Relaxed structures: In2Ga3As3Sb2

One point defect at a time was put into In2Ga3As3Sb2: In-on-Ga antisite (next to 3 As and 1 Sb); As vacancy (next to 3 Ga and 1 In); Ga-on-In antisite. The perfect cell has 30 atoms. Its lattice was held, and the atoms relaxed.

In2Ga3As3Sb2 (Cm), relaxed in r2SCAN:
{"group": "Cm", "cell": {"a": 7.377, "b": 21.393, "c": 4.242, "beta": 125.11}, "sites": [["As", "2a", 0.2339, 0, 0.7339], ["As", "4b", 0.238, 0.2066, 0.7381], ["Ga", "2a", 0.0129, 0, 0.013], ["Ga", "4b", 0.0114, 0.2075, 0.0113], ["In", "4b", 0.4779, 0.1025, 0.9778], ["Sb", "4b", 0.2744, 0.3969, 0.7744]]}

In2Ga3As3Sb2 (Cm), relaxed in PBEsol:
{"group": "Cm", "cell": {"a": 7.349, "b": 21.319, "c": 4.231, "beta": 125.16}, "sites": [["As", "2a", 0.2335, 0, 0.7335], ["As", "4b", 0.2379, 0.2064, 0.7381], ["Ga", "2a", 0.0125, 0, 0.0126], ["Ga", "4b", 0.012, 0.2076, 0.012], ["In", "4b", 0.4778, 0.1024, 0.9777], ["Sb", "4b", 0.2742, 0.3967, 0.7742]]}

A neutral In-on-Ga antisite (next to 3 As and 1 Sb) in In2Ga3As3Sb2 (Cm), 30-atom cell, relaxed in r2SCAN:
30
Lattice="-4.2423 0 6.0346 8.4845 0 6.0346 2.1211 10.6965 -3.0173" pbc="T T T"
Sb 2.105 8.485 -1.679
In 4.217 8.533 0.106
In 0.025 8.511 0.16
Sb 0.017 2.179 1.384
As 4.125 6.288 1.502
As 0.003 6.265 1.574
As 8.474 10.695 1.621
Ga 2.09 6.253 2.944
In 6.363 6.269 2.931
In -2.125 2.173 3.141
In 2.129 2.192 3.173
Sb 2.119 8.486 4.38
Sb 6.38 8.614 4.441
As -2.108 0.003 4.642
As 2.121 0 4.636
As -2.135 4.398 4.576
As 2.121 4.426 4.605
As 6.38 4.312 4.665
Ga -0.027 4.428 5.937
Ga 0.005 0.008 5.977
Ga 4.241 0.049 5.957
Ga 4.253 4.423 5.962
Ga 8.502 4.401 5.99
In 4.239 8.534 6.165
Sb -0.004 2.218 7.404
Sb 4.228 2.223 7.409
As 4.357 6.289 7.539
Ga 6.393 6.245 8.973
Ga 6.363 10.693 8.968
In 2.115 2.158 9.187

A neutral In-on-Ga antisite (next to 3 As and 1 Sb) in In2Ga3As3Sb2 (Cm), 30-atom cell, relaxed in PBEsol:
30
Lattice="-4.2315 0 6.0081 8.4629 0 6.0081 2.1157 10.6597 -3.0041" pbc="T T T"
Sb 2.099 8.453 -1.672
In 4.206 8.506 0.104
In 0.026 8.483 0.16
Sb 0.019 2.174 1.379
As 4.116 6.271 1.496
As 0.004 6.247 1.567
As 4.229 10.658 1.615
As 8.452 10.658 1.615
Ga 2.085 6.23 2.928
In 6.346 6.245 2.917
In -2.119 2.162 3.125
In 2.124 2.182 3.161
Sb 2.114 8.453 4.362
Sb 6.365 8.581 4.422
As -2.103 0.003 4.624
As 6.363 4.294 4.645
As -2.129 4.378 4.556
As 2.115 4.408 4.585
Ga 4.229 0.049 5.932
Ga -0.026 4.415 5.907
Ga 4.239 4.41 5.932
Ga 0.004 0.009 5.955
Ga 8.482 4.388 5.96
In 4.228 8.507 6.137
Sb -0.004 2.215 7.374
Sb 4.218 2.219 7.377
As 4.344 6.272 7.507
Ga 6.377 6.22 8.931
Ga 6.346 10.656 8.93
In 2.11 2.149 9.145

A neutral As vacancy (next to 3 Ga and 1 In) in In2Ga3As3Sb2 (Cm), 30-atom cell, relaxed in r2SCAN:
29
Lattice="-4.2423 0 6.0346 8.4845 0 6.0346 2.1211 10.6965 -3.0173" pbc="T T T"
Sb 2.166 8.621 -1.632
In 4.46 8.608 0.067
Sb -0.05 2.283 1.274
As 4.21 6.348 1.462
As 0.056 6.435 1.544
Ga -1.971 6.421 2.934
Ga 2.174 6.448 2.88
Ga 6.171 6.43 2.95
In 2.132 2.263 3.008
In -2.14 2.279 3.133
As 2.088 4.504 4.431
Sb 2.586 8.578 4.447
As 2.174 0.119 4.538
As -2.114 4.529 4.547
As 6.363 4.487 4.511
Sb 5.84 8.572 4.485
As -2.138 0.068 4.607
Ga 4.194 4.483 5.79
Ga 0.065 0.01 5.897
Ga 4.272 0.022 5.915
Ga 0.028 4.481 5.888
Ga 8.484 4.556 5.936
In 8.319 8.62 6.071
Sb 0.086 2.25 7.322
Sb 4.197 2.295 7.354
As 4.208 10.469 7.506
In 4.225 6.427 7.659
In 2.126 2.108 9.281
Ga 4.15 0.063 11.9

A neutral As vacancy (next to 3 Ga and 1 In) in In2Ga3As3Sb2 (Cm), 30-atom cell, relaxed in PBEsol:
29
Lattice="-4.2315 0 6.0081 8.4629 0 6.0081 2.1157 10.6597 -3.0041" pbc="T T T"
Sb 2.153 8.554 -1.644
In 4.406 8.538 0.087
Sb -0.04 2.26 1.264
As 4.199 6.306 1.493
As 0.064 6.392 1.523
Ga 2.156 6.406 2.914
Ga 6.243 6.432 2.886
Ga 2.165 10.641 2.918
Ga 6.362 10.638 2.938
In 2.12 2.231 3.039
In -2.132 2.238 3.117
As -2.125 4.513 4.471
As 2.105 4.473 4.466
As 6.38 4.463 4.453
Sb 2.565 8.512 4.512
As -2.123 0.037 4.596
As 2.148 0.074 4.559
Sb 5.804 8.483 4.56
Ga 0.01 4.476 5.848
Ga 4.241 4.576 5.839
Ga 8.472 4.528 5.876
In 8.316 8.571 6.031
Sb 0.067 2.24 7.305
Sb 4.195 2.294 7.315
In 4.213 7.005 7.339
As 4.182 10.299 7.489
Ga 6.445 6.388 8.836
In 2.125 2.035 9.235
Ga 4.145 0.033 11.846

A neutral Ga-on-In antisite in In2Ga3As3Sb2 (Cm), 30-atom cell, relaxed in r2SCAN:
30
Lattice="-4.2423 0 6.0346 8.4845 0 6.0346 2.1211 10.6965 -3.0173" pbc="T T T"
Sb 2.125 8.492 -1.652
In -0.007 8.502 0.133
In 4.25 8.506 0.141
Sb -0.014 2.185 1.334
As 0.014 6.284 1.593
As 4.237 6.283 1.59
As 0.019 10.682 1.623
Ga 6.364 6.293 2.95
Ga 6.365 10.668 2.938
Ga 2.132 6.277 2.98
Ga 2.136 10.682 2.98
In 2.105 2.184 3.143
In -2.113 2.183 3.159
Sb 2.206 8.492 4.476
Sb 6.275 8.497 4.472
As 2.115 0 4.634
As -2.13 4.433 4.575
As 2.116 4.414 4.597
As 6.378 4.412 4.577
Ga 8.49 4.443 5.967
Ga -0.009 4.453 5.961
Ga 4.246 4.478 5.959
Ga 4.24 8.501 6.155
Sb -0.004 2.216 7.399
Sb 4.259 2.213 7.381
As 4.235 6.399 7.548
As 4.23 10.571 7.569
Ga 6.347 10.666 8.938
Ga 6.351 6.284 8.954
In 2.128 2.147 9.181

A neutral Ga-on-In antisite in In2Ga3As3Sb2 (Cm), 30-atom cell, relaxed in PBEsol:
30
Lattice="-4.2315 0 6.0081 8.4629 0 6.0081 2.1157 10.6597 -3.0041" pbc="T T T"
Sb 2.12 8.459 -1.643
In -0.007 8.474 0.131
In 4.239 8.479 0.141
Sb -0.015 2.181 1.329
As 0.014 6.267 1.587
As 4.228 6.265 1.584
As 0.019 10.645 1.619
Ga 6.35 6.269 2.933
Ga 6.351 10.632 2.927
Ga 2.126 6.254 2.963
Ga 2.13 10.645 2.97
In -2.108 2.173 3.148
In 2.099 2.174 3.128
Sb 2.201 8.46 4.457
Sb 6.259 8.464 4.451
As 2.11 0 4.616
As -2.124 4.415 4.556
As 2.111 4.394 4.577
As 6.362 4.393 4.557
Ga -0.009 4.441 5.93
Ga 8.468 4.431 5.939
Ga 4.236 4.463 5.93
Ga 4.23 8.472 6.13
Sb 4.25 2.208 7.35
Sb -0.004 2.213 7.366
As 4.224 6.379 7.515
As 4.219 10.537 7.538
Ga 6.333 6.259 8.91
Ga 6.329 10.631 8.9
In 2.123 2.139 9.14
